Crystal record: K6C2O6ClF (R-3)

K6C2O6ClF was derived from K3CS3F (R-3c; itself made from K3CO3F by substitution) by replacing S by O, then replacing 50% of the F by Cl in an ordered pattern.

Quantum ESPRESSO relaxed the cell in PBE, with GBRV 1.5 ultrasoft PBE pseudopotentials, cutoffs of 45 Ry for the orbitals and 360 Ry for the density, and Gaussian smearing of 0.02 eV. That geometry also served for the hybrid HSE06@PBE (GPAW). A copy was also relaxed with the machine-learned potential SevenNet-0.

Computing times, on virtual CPUs of a shared server
Method | k-points | One run
PBE (Quantum ESPRESSO) | 4×4×4 | not given
SCAN (GPAW) | 4×4×4 | 8.1 min on 8 CPUs
HSE06@PBE (GPAW) | 2×2×2 | 2.6 min on 4 CPUs
SevenNet-0 | n/a | under 1 s on 1 CPU
One run is the wall time to compute the 16-atom cell from scratch, at fixed geometry with those k-points, plus any analysis of its bands, orbitals and charges, which differs between methods.

The formation energy's elemental references include diamond-cubic C.

The crystal is trigonal, R-3 (No. 148, hexagonal axes), with a = 8.293 Å, c = 15.400 Å. Its sites are C 6c (0, 0, 0.2511); Cl 3a (0, 0, 0); F 3b (0, 0, 1/2); O 18f (0.1598, 0.0047, 0.2513); K 18f (0.0549, 0.3531, 0.0864). K has 1 C at 3.14, 1 Cl at 3.04, 1 F at 2.76 and 4 O at 2.71 to 2.93 Å.

Band gap (eV): PBE gives 3.75, HSE06@PBE gives 5.51
Formation energy (eV/atom): PBE gives −1.908, SevenNet-0 gives −1.939
Volume per atom (Å³): PBE gives 19.11, SevenNet-0 gives 19.29
Bulk modulus (GPa): SevenNet-0 gives 22
Harmonic-mean electron mass (m_e): PBE gives 0.560
Shear modulus (GPa): SevenNet-0 gives 9

In PBE the gap is direct; the valence edge is mainly O p. Local-orbital LDA in the program SIESTA disagrees on the volume per atom, giving 16.50 Å³.

At 0 K, local-orbital LDA in the program SIESTA finds no imaginary vibration at the zone centre.